Relaxed structures: Hf9Ta2NbO3

A uniaxial stress strained Hf9Ta2NbO3 along [0001]. Positive strain is tensile. Indices refer to the conventional cell of the ordered crystal (P-3m1). On the cubic axes of the simpler crystal in which Ta and Nb aren't told apart, [0001] is of the type <111>. The atoms and the rest of the lattice relaxed, so that the only stress is the imposed one.

Hf9Ta2NbO3 (P-3m1), unstable to distortion according to a learned potential, relaxed in PBEsol (VASP):
{"group": "P-3m1", "cell": {"a": 6.213, "c": 7.612}, "sites": [["Hf", "3f", 0, 0.5, 0.5], ["Hf", "6i", 0.167, 0.334, 0.8342], ["Nb", "1b", 0, 0, 0.5], ["O", "1a", 0, 0, 0], ["O", "2d", "1/3", "2/3", 0.6664], ["Ta", "2d", "1/3", "2/3", 0.1675]]}

Hf9Ta2NbO3 (P-3m1), -0.75% uniaxial strain along [0001], relaxed in r2SCAN (VASP):
{"group": "P-3m1", "cell": {"a": 6.27, "c": 7.615}, "sites": [["Hf", "3e", 0, 0.5, 0], ["Hf", "6i", 0.1671, 0.3342, 0.3343], ["Nb", "1a", 0, 0, 0], ["O", "1b", 0, 0, 0.5], ["O", "2d", "1/3", "2/3", 0.1664], ["Ta", "2d", "1/3", "2/3", 0.6674]]}

Hf9Ta2NbO3 (P-3m1), -0.75% uniaxial strain along [0001], relaxed in PBEsol (VASP):
{"group": "P-3m1", "cell": {"a": 6.224, "c": 7.554}, "sites": [["Hf", "3f", 0, 0.5, 0.5], ["Hf", "6i", 0.167, 0.334, 0.8341], ["Nb", "1b", 0, 0, 0.5], ["O", "1a", 0, 0, 0], ["O", "2d", "1/3", "2/3", 0.6664], ["Ta", "2d", "1/3", "2/3", 0.1675]]}

Hf9Ta2NbO3 (P-3m1), -1.5% uniaxial strain along [0001], relaxed in r2SCAN (VASP):
{"group": "P-3m1", "cell": {"a": 6.28, "c": 7.557}, "sites": [["Hf", "3e", 0, 0.5, 0], ["Hf", "6i", 0.1671, 0.3342, 0.3342], ["Nb", "1a", 0, 0, 0], ["O", "1b", 0, 0, 0.5], ["O", "2d", "1/3", "2/3", 0.1664], ["Ta", "2d", "1/3", "2/3", 0.6674]]}

Hf9Ta2NbO3 (P-3m1), -1.5% uniaxial strain along [0001], relaxed in PBEsol (VASP):
{"group": "P-3m1", "cell": {"a": 6.236, "c": 7.497}, "sites": [["Hf", "3e", 0, 0.5, 0], ["Hf", "6i", 0.167, 0.334, 0.3341], ["Nb", "1a", 0, 0, 0], ["O", "1b", 0, 0, 0.5], ["O", "2d", "1/3", "2/3", 0.1664], ["Ta", "2d", "1/3", "2/3", 0.6674]]}

Hf9Ta2NbO3 (P-3m1), -2.25% uniaxial strain along [0001], relaxed in r2SCAN (VASP):
{"group": "P-3m1", "cell": {"a": 6.291, "c": 7.5}, "sites": [["Hf", "3e", 0, 0.5, 0], ["Hf", "6i", 0.1671, 0.3342, 0.3342], ["Nb", "1a", 0, 0, 0], ["O", "1b", 0, 0, 0.5], ["O", "2d", "1/3", "2/3", 0.1664], ["Ta", "2d", "1/3", "2/3", 0.6673]]}

Hf9Ta2NbO3 (P-3m1), -2.25% uniaxial strain along [0001], relaxed in PBEsol (VASP):
{"group": "P-3m1", "cell": {"a": 6.248, "c": 7.44}, "sites": [["Hf", "3f", 0, 0.5, 0.5], ["Hf", "6i", 0.167, 0.334, 0.8341], ["Nb", "1b", 0, 0, 0.5], ["O", "1a", 0, 0, 0], ["O", "2d", "1/3", "2/3", 0.6664], ["Ta", "2d", "1/3", "2/3", 0.1674]]}

Hf9Ta2NbO3 (P-3m1), -2.25% uniaxial strain along [0001], other dimensions held, relaxed in r2SCAN (VASP):
{"group": "P-3m1", "cell": {"a": 6.26, "c": 7.5}, "sites": [["Hf", "3e", 0, 0.5, 0], ["Hf", "6i", 0.1671, 0.3341, 0.6658], ["Nb", "1a", 0, 0, 0], ["O", "1b", 0, 0, 0.5], ["O", "2d", "1/3", "2/3", 0.8336], ["Ta", "2d", "1/3", "2/3", 0.3327]]}

Hf9Ta2NbO3 (P-3m1), -2.25% uniaxial strain along [0001], other dimensions held, relaxed in PBEsol (VASP):
{"group": "P-3m1", "cell": {"a": 6.213, "c": 7.44}, "sites": [["Hf", "3e", 0, 0.5, 0], ["Hf", "6i", 0.167, 0.334, 0.3341], ["Nb", "1a", 0, 0, 0], ["O", "1b", 0, 0, 0.5], ["O", "2d", "1/3", "2/3", 0.1664], ["Ta", "2d", "1/3", "2/3", 0.6674]]}
